CdZn3S2Se2 (R3m)

The starting structure is that of ZnS (F-43m), with 1/2 of the S replaced by Se and 1/4 of the Zn replaced by Cd in one ordered arrangement.

The geometry is from r2SCAN (our DFT code, 500 eV cutoff) under symmetry constraints. Single-point runs followed with the hybrid HSE06 (VASP). Values from PBEsol (our DFT code) and the machine-learned potential MACE-MPA-0 follow a separate relaxation.

Computing times, on virtual CPUs of a shared Intel Xeon (Granite Rapids) server
Method | k-points | One run
r2SCAN (our DFT code) | 7×7×7 | 3.5 min on 1 CPU
PBEsol (our DFT code) | 7×7×7 | 95 s on 1 CPU
r2SCAN+D3(BJ) (our DFT code) | 7×7×7 | 56 s on 1 CPU
HSE06 (VASP) | 4×4×4 | not given
MACE-MPA-0 | n/a | under 1 s on 1 CPU
One run is the wall time to compute the 8-atom cell from scratch, at fixed geometry with those k-points, plus any analysis of its bands, orbitals and charges, which differs between methods.

The formation energy's elemental references include the S8 molecule.

Trigonal, R3m (No. 160, hexagonal axes), with a = 3.987 Å, c = 39.289 Å
S 3a (0, 0, 0.0560), 3a (0, 0, 0.3126)
Zn 3a (0, 0, 0.9969), 3a (0, 0, 0.5031), 3a (0, 0, 0.2533)
Se 3a (0, 0, 0.8150), 3a (0, 0, 0.5653)
Cd 3a (0, 0, 0.7478)

Cd has 3 S at 2.50 and 1 Se at 2.64 Å.

At 0 K, r2SCAN finds no imaginary vibration at the zone centre.

Band gap (eV): r2SCAN gives 1.79, HSE06 gives 2.39, PBEsol gives 1.21
Formation energy (eV/atom): r2SCAN gives −0.868, PBEsol gives −0.693, MACE-MPA-0 gives −0.716
Volume per atom (Å³): r2SCAN gives 22.54, PBEsol gives 22.09, MACE-MPA-0 gives 23.43
Mean static permittivity: r2SCAN gives 9.3
Bulk modulus (GPa): PBEsol gives 66, MACE-MPA-0 gives 57
Harmonic-mean electron mass (m_e): r2SCAN gives 0.148, PBEsol gives 0.114
Harmonic-mean hole mass (m_e): r2SCAN gives 0.33, PBEsol gives 0.26
Long-wavelength refractive index: r2SCAN gives 2.44

In r2SCAN the gap is direct; the valence edge is mainly Se p.